Relaxed structures: Hg2CdTe3

Biaxial strain was applied to Hg2CdTe3 in the (001) plane. Positive strain is tensile. Indices refer to the conventional cell of the ordered crystal (C2). The atoms and the rest of the lattice relaxed, so that the only stress is the imposed one.

Hg2CdTe3 (C2), relaxed in PBE (VASP):
{"group": "C2", "cell": {"a": 7.934, "b": 4.869, "c": 10.516, "beta": 94.16}, "sites": [["Cd", "2b", 0, 0.6147, 0.5], ["Hg", "4c", 0.1599, 0.1608, 0.1664], ["Te", "2a", 0, 0.5243, 0], ["Te", "4c", 0.2389, 0.2696, 0.6585]]}

Hg2CdTe3 (C2), -1.2% biaxial strain in the (001) plane, relaxed in PBE (VASP):
{"group": "C2", "cell": {"a": 7.84, "b": 4.808, "c": 10.593, "beta": 93.95}, "sites": [["Cd", "2b", 0, 0.6143, 0.5], ["Hg", "4c", 0.1625, 0.1628, 0.1662], ["Te", "2a", 0, 0.5285, 0], ["Te", "4c", 0.2372, 0.2658, 0.6594]]}

Hg2CdTe3 (C2), +1.2% biaxial strain in the (001) plane, relaxed in PBE (VASP):
{"group": "C2", "cell": {"a": 8.031, "b": 4.924, "c": 10.448, "beta": 94.38}, "sites": [["Cd", "2b", 0, 0.6153, 0.5], ["Hg", "4c", 0.1572, 0.1591, 0.1668], ["Te", "2a", 0, 0.5203, 0], ["Te", "4c", 0.2406, 0.2731, 0.6575]]}

Hg2CdTe3 (C2), +2.4% biaxial strain in the (001) plane, relaxed in PBE (VASP):
{"group": "C2", "cell": {"a": 8.126, "b": 4.983, "c": 10.383, "beta": 94.65}, "sites": [["Cd", "2b", 0, 0.6162, 0.5], ["Hg", "4c", 0.1542, 0.1573, 0.1673], ["Te", "2a", 0, 0.5161, 0], ["Te", "4c", 0.2424, 0.2766, 0.6564]]}

Hg2CdTe3 (C2), +2.4% biaxial strain in the (001) plane, other dimensions held, relaxed in PBE (VASP):
{"group": "C2", "cell": {"a": 8.126, "b": 4.983, "c": 10.518, "beta": 94.24}, "sites": [["Cd", "2b", 0, 0.6195, 0.5], ["Hg", "4c", 0.1516, 0.1542, 0.1675], ["Te", "2a", 0, 0.5097, 0], ["Te", "4c", 0.2425, 0.2812, 0.6557]]}
